Computed properties of Nb8Mo6IrRu (Fmmm)

This crystal was derived from Nb4Mo3Ru (Pmmm) by replacing 50% of the Ru by Ir in an ordered pattern.

r2SCAN: meta-GGA DFT (VASP), gave the structure
PBEsol: plane-wave DFT (VASP), relaxed for itself
PET-OMAD-S: machine-learned potential, relaxed for itself

Computing times, on virtual CPUs of a shared Intel Xeon server
Method | k-points | One run
r2SCAN (VASP) | 6×6×6 | not given
r2SCAN (GPAW) | 6×6×6 | 43 min on 8 CPUs
PBEsol (VASP) | 6×6×6 | not given
MS1 (VASP) | 6×6×6 | not given
PET-OMAD-S | n/a | under 1 s on 1 CPU
One run is the wall time to compute the 16-atom cell from scratch, at fixed geometry with those k-points, plus any analysis of its bands, orbitals and charges, which differs between methods.

The density of states is a broadened average over interpolated bands, and can be 20% or more from the value at the Fermi level itself. The k-mesh alone can make changes of about 3% in the density of states, so its trend here is hardly resolved.

The crystal is orthorhombic (Fmmm). Its primitive cell in POSCAR format:
Nb8Mo6IrRu
1.0
3.202 -4.5507 0
3.202 4.5507 0
-3.202 0 9.0607
Nb Mo Ir Ru
8 6 1 1
Direct
0 0 0
0.5 0.5 0
0.25 0.25 0.5
0.75 0.75 0.5
0.3762 0.8762 0.2491
0.8729 0.3729 0.2491
0.6271 0.1271 0.7509
0.1238 0.6238 0.7509
0.0002 0.5002 0.0004
0.4998 0.9998 0.9996
0.8779 0.8769 0.2547
0.3769 0.3779 0.2547
0.1231 0.1221 0.7453
0.6221 0.6231 0.7453
0.25 0.75 0.5
0.75 0.25 0.5

At 0 K, PET-OMAD-S finds no imaginary vibration in a supercell of 64 atoms.

Method | Formation energy (eV/atom) | Volume per atom (Å³) | Bulk modulus (GPa) | Density of states within 0.4 eV of E_F (states/eV per atom)
r2SCAN | −0.248 | 16.50 | n/a | 0.56
PBEsol | −0.214 | 16.12 | n/a | 0.61
PET-OMAD-S | −0.203 | 16.12 | 214 | n/a

It has no band gap in r2SCAN, and the states at the Fermi level are mainly Mo d and Nb d.